Tetragonal Zr2HfSiO8 from first principles

Zr2HfSiO8 was modelled from Zr2TiSiO8 (I-4m2; itself made from HfSiO4 by substitution) by replacing Ti by Hf.

We optimised the atoms and lattice with plane-wave PBE in VASP, keeping the symmetry. We then ran the hybrid HSE06 (VASP) on the result. For comparison we relaxed it with the machine-learned potential MACE-MPA-0.

Computing times, on virtual CPUs of a shared server
Method | k-points | One run
PBE (VASP) | 6×6×6 | not given
TASK (GPAW) | 6×6×6 | 4.5 min on 6 CPUs
HSE06 (VASP) | 3×3×3 | not given
MACE-MPA-0 | n/a | under 1 s on 1 CPU
One run is the wall time to compute the 12-atom cell from scratch, at fixed geometry with those k-points, plus any analysis of its bands, orbitals and charges, which differs between methods.

A machine-learned potential finds that this structure, once disturbed, distorts and gains at least 8 meV per atom. The HSE06 k-mesh misses a band edge, which was reached by a step of 0.10 eV along the PBE bands. In PBE, the valence edge lies off the points of symmetry and was only roughly located, which at times puts the hole mass 10% or more off.

The crystal is tetragonal (I-4m2). Its primitive cell in POSCAR format:
Zr2HfSiO8
1.0
-3.4058 -3.4058 -3.2162
3.4058 3.4058 -3.2162
3.4058 -3.4058 3.2162
O Si Hf Zr
8 1 1 2
Direct
0.9114 0.7143 0.1971
0.9202 0.6027 0.6825
0.9202 0.2377 0.3175
0.5172 0.7143 0.8029
0.2857 0.0886 0.8029
0.3973 0.0798 0.3175
0.7623 0.0798 0.6825
0.2857 0.4828 0.1971
0.75 0.25 0.5
0.5 0.5 0
0 0 0
0.25 0.75 0.5

At 0 K, MACE-MPA-0 finds it unstable against strain.

Band gap (eV): PBE gives 4.11, HSE06 gives 5.83
Formation energy (eV/atom): PBE gives −3.159, MACE-MPA-0 gives −3.260
Volume per atom (Å³): PBE gives 12.44, MACE-MPA-0 gives 12.57
Harmonic-mean electron mass (m_e): PBE gives 1.232
Harmonic-mean hole mass (m_e): PBE gives 7.13

In PBE the gap is indirect; the valence edge is mainly O p; the conduction edge is mainly Zr d.